Relaxed structures: Nb3AsP2

In Nb3AsP2, a fraction x of the Nb atoms was replaced by Ta. Every composition used one cell of 12 atoms with 6 of these sites, and the atoms and the lattice relaxed.

Nb3AsP2 (Fdd2), relaxed in LDA (VASP):
{"group": "Fdd2", "cell": {"a": 4.735, "b": 14.201, "c": 11.328}, "sites": [["As", "8a", 0, 0, 0.4152], ["Nb", "8a", 0, 0, 0.8308], ["Nb", "16b", 0.0074, 0.1684, 0.3352], ["P", "16b", 0.0045, 0.1653, 0.9158]]}

Nb3AsP2 (Fdd2), relaxed in GAM (VASP):
{"group": "Fdd2", "cell": {"a": 4.746, "b": 14.226, "c": 11.054}, "sites": [["As", "8a", 0, 0, 0.4137], ["Nb", "8a", 0, 0, 0.8308], ["Nb", "16b", 0.0114, 0.1693, 0.337], ["P", "16b", 0.0076, 0.1645, 0.9147]]}

Nb3AsP2 (Fdd2), relaxed in r2SCAN+SOC (our DFT code):
{"group": "Fdd2", "cell": {"a": 4.78, "b": 14.336, "c": 11.559}, "sites": [["As", "8a", 0, 0, 0.4156], ["Nb", "8a", 0, 0, 0.8305], ["Nb", "16b", 0.0068, 0.1684, 0.3347], ["P", "16b", 0.0039, 0.1654, 0.9161]]}

TaNb5As2P4 (P1), relaxed in PBEsol (our DFT code):
12
Lattice="-4.753 -0.0027 -0.0013 2.3781 0.0022 5.6873 2.3806 7.129 0.0017" pbc="T T T"
P -0.021 2.356 0.957
P -2.349 4.77 0.959
As 0.002 7.126 0.966
Nb -0.005 0.001 1.927
Ta -2.412 2.402 1.871
Nb 0.044 4.726 1.879
P 1.173 1.209 3.797
As -1.187 3.565 3.805
P 1.215 5.922 3.806
Nb -1.218 1.164 4.718
Nb 3.605 5.967 4.722
Nb 1.187 3.563 4.768

Ta2NbAsP2 (Cc), relaxed in PBEsol (our DFT code):
{"group": "Cc", "cell": {"a": 11.388, "b": 4.743, "c": 9.106, "beta": 128.67}, "sites": [["As", "4a", 0.2904, 0.125, 0.0001], ["Nb", "4a", 0.3782, 0.1322, 0.337], ["P", "4a", 0.1255, 0.3798, 0.1695], ["P", "4a", 0.4565, 0.3708, 0.8305], ["Ta", "4a", 0.0415, 0.1176, 0.6628], ["Ta", "4a", 0.2057, 0.3751, 0.5001]]}

Ta2NbAsP2 (Cc), relaxed in LDA (VASP):
{"group": "Cc", "cell": {"a": 11.343, "b": 4.725, "c": 9.071, "beta": 128.67}, "sites": [["As", "4a", 0.2905, 0.1249, 0.0002], ["Nb", "4a", 0.3782, 0.1322, 0.3369], ["P", "4a", 0.1255, 0.3796, 0.1694], ["P", "4a", 0.4564, 0.3708, 0.8305], ["Ta", "4a", 0.0415, 0.1177, 0.6628], ["Ta", "4a", 0.2057, 0.3751, 0.5001]]}

Ta2NbAsP2 (Cc), relaxed in GAM (VASP):
{"group": "Cc", "cell": {"a": 11.052, "b": 4.731, "c": 8.986, "beta": 127.93}, "sites": [["As", "4a", 0.4606, 0.1245, 0.9995], ["Nb", "4a", 0.3695, 0.136, 0.6615], ["P", "4a", 0.1247, 0.1172, 0.3292], ["P", "4a", 0.2953, 0.3679, 0.1709], ["Ta", "4a", 0.0445, 0.1247, 0.0002], ["Ta", "4a", 0.2074, 0.3863, 0.8386]]}

Ta2NbAsP2 (Cc), relaxed in r2SCAN+SOC (our DFT code):
{"group": "Cc", "cell": {"a": 11.516, "b": 4.765, "c": 9.171, "beta": 128.85}, "sites": [["As", "4a", 0.2906, 0.1254, 0], ["Nb", "4a", 0.3778, 0.1317, 0.3369], ["P", "4a", 0.1257, 0.3796, 0.1694], ["P", "4a", 0.4571, 0.3713, 0.8308], ["Ta", "4a", 0.0412, 0.118, 0.6628], ["Ta", "4a", 0.2055, 0.3748, 0.5002]]}

Ta5NbAs2P4 (P1), relaxed in PBEsol (our DFT code):
12
Lattice="-4.7408 -0.0026 -0.0007 2.3712 0.0005 5.6925 2.3743 7.1081 -0.0006" pbc="T T T"
P -0.02 2.348 0.952
P -2.341 4.757 0.959
As 0.001 7.105 0.963
Ta -0.004 0.002 1.931
Ta -2.405 2.395 1.877
Ta 0.043 4.708 1.88
P 1.168 1.204 3.801
As -1.186 3.555 3.807
P 1.21 5.903 3.802
Ta -1.215 1.157 4.722
Nb 3.594 5.949 4.729
Ta 1.183 3.552 4.773

Ta3AsP2 (Fdd2), relaxed in PBEsol (our DFT code):
{"group": "Fdd2", "cell": {"a": 4.738, "b": 14.208, "c": 11.381}, "sites": [["As", "8a", 0, 0, 0.4154], ["P", "16b", 0.0045, 0.1653, 0.9161], ["Ta", "8a", 0, 0, 0.8305], ["Ta", "16b", 0.0076, 0.1686, 0.3349]]}

Ta3AsP2 (Fdd2), relaxed in GAM (VASP):
{"group": "Fdd2", "cell": {"a": 4.723, "b": 14.157, "c": 11.044}, "sites": [["As", "8a", 0, 0, 0.5859], ["P", "16b", 0.0076, 0.3355, 0.5848], ["Ta", "8a", 0, 0, 0.1695], ["Ta", "16b", 0.0115, 0.3306, 0.1635]]}

Ta3AsP2 (Fdd2), relaxed in r2SCAN+SOC (our DFT code):
{"group": "Fdd2", "cell": {"a": 4.756, "b": 14.263, "c": 11.498}, "sites": [["As", "8a", 0, 0, 0.4157], ["P", "16b", 0.004, 0.1654, 0.9163], ["Ta", "8a", 0, 0, 0.8303], ["Ta", "16b", 0.0071, 0.1686, 0.3346]]}
